Relaxed structures: CoFe7

In CoFe7, every Fe atom was replaced by Mn, Pd or Pt. Each began in the structure of CoFe7, and the atoms and the lattice relaxed within its symmetry.

CoFe7 (Fm-3m), spin-polarized, relaxed in HISS:
{"group": "Fm-3m", "cell": {"a": 7.457}, "sites": [["Co", "4a", 0, 0, 0], ["Fe", "4b", 0, 0, 0.5], ["Fe", "24d", 0, 0.25, 0.25]]}

CoFe7 (Fm-3m), spin-polarized, relaxed in HSE06:
{"group": "Fm-3m", "cell": {"a": 7.392}, "sites": [["Co", "4a", 0, 0, 0], ["Fe", "4b", 0, 0, 0.5], ["Fe", "24d", 0, 0.25, 0.25]]}

CoMn7 (Fm-3m), not the ground state, relaxed in r2SCAN (doubtful):
{"group": "Fm-3m", "cell": {"a": 6.92}, "sites": [["Co", "4a", 0, 0, 0], ["Mn", "4b", 0, 0, 0.5], ["Mn", "24d", 0, 0.25, 0.25]]}

CoMn7 (Fm-3m), not the ground state, relaxed in r2SCAN+rVV10 (doubtful):
{"group": "Fm-3m", "cell": {"a": 6.903}, "sites": [["Co", "4a", 0, 0, 0], ["Mn", "4b", 0, 0, 0.5], ["Mn", "24d", 0, 0.25, 0.25]]}

CoMn7 (Fm-3m), not the ground state, relaxed in HSE06 (doubtful):
{"group": "Fm-3m", "cell": {"a": 6.883}, "sites": [["Co", "4a", 0, 0, 0], ["Mn", "4b", 0, 0, 0.5], ["Mn", "24d", 0, 0.25, 0.25]]}

CoPd7 (Fm-3m), spin-polarized, relaxed in r2SCAN:
{"group": "Fm-3m", "cell": {"a": 7.765}, "sites": [["Co", "4a", 0, 0, 0], ["Pd", "4b", 0, 0, 0.5], ["Pd", "24d", 0, 0.25, 0.25]]}

CoPd7 (Fm-3m), spin-polarized, relaxed in r2SCAN+rVV10:
{"group": "Fm-3m", "cell": {"a": 7.73}, "sites": [["Co", "4a", 0, 0, 0], ["Pd", "4b", 0, 0, 0.5], ["Pd", "24d", 0, 0.25, 0.25]]}

CoPd7 (Fm-3m), spin-polarized, relaxed in HSE06:
{"group": "Fm-3m", "cell": {"a": 7.791}, "sites": [["Co", "4a", 0, 0, 0], ["Pd", "4b", 0, 0, 0.5], ["Pd", "24d", 0, 0.25, 0.25]]}

CoPt7 (Fm-3m), spin-polarized, relaxed in r2SCAN+rVV10:
{"group": "Fm-3m", "cell": {"a": 7.795}, "sites": [["Co", "4a", 0, 0, 0], ["Pt", "4b", 0, 0, 0.5], ["Pt", "24d", 0, 0.25, 0.25]]}

CoPt7 (Fm-3m), spin-polarized, relaxed in HISS:
{"group": "Fm-3m", "cell": {"a": 7.803}, "sites": [["Co", "4a", 0, 0, 0], ["Pt", "4b", 0, 0, 0.5], ["Pt", "24d", 0, 0.25, 0.25]]}

CoPt7 (Fm-3m), spin-polarized, relaxed in HSE06:
{"group": "Fm-3m", "cell": {"a": 7.819}, "sites": [["Co", "4a", 0, 0, 0], ["Pt", "4b", 0, 0, 0.5], ["Pt", "24d", 0, 0.25, 0.25]]}

CoPd7 (Fm-3m), held on the lattice of CoFe7, spin-polarized, relaxed in r2SCAN:
{"group": "Fm-3m", "cell": {"a": 7.255}, "sites": [["Co", "4a", 0, 0, 0], ["Pd", "4b", 0, 0, 0.5], ["Pd", "24d", 0, 0.25, 0.25]]}

CoPd7 (Fm-3m), held on the lattice of CoFe7, spin-polarized, relaxed in PBEsol:
{"group": "Fm-3m", "cell": {"a": 6.847}, "sites": [["Co", "4a", 0, 0, 0], ["Pd", "4b", 0, 0, 0.5], ["Pd", "24d", 0, 0.25, 0.25]]}

CoPd7 (Fm-3m), held on the lattice of CoFe7, spin-polarized, relaxed in r2SCAN+rVV10:
{"group": "Fm-3m", "cell": {"a": 7.231}, "sites": [["Co", "4a", 0, 0, 0], ["Pd", "4b", 0, 0, 0.5], ["Pd", "24d", 0, 0.25, 0.25]]}

CoPd7 (Fm-3m), held on the lattice of CoFe7, spin-polarized, relaxed in HSE06:
{"group": "Fm-3m", "cell": {"a": 7.392}, "sites": [["Co", "4a", 0, 0, 0], ["Pd", "4b", 0, 0, 0.5], ["Pd", "24d", 0, 0.25, 0.25]]}
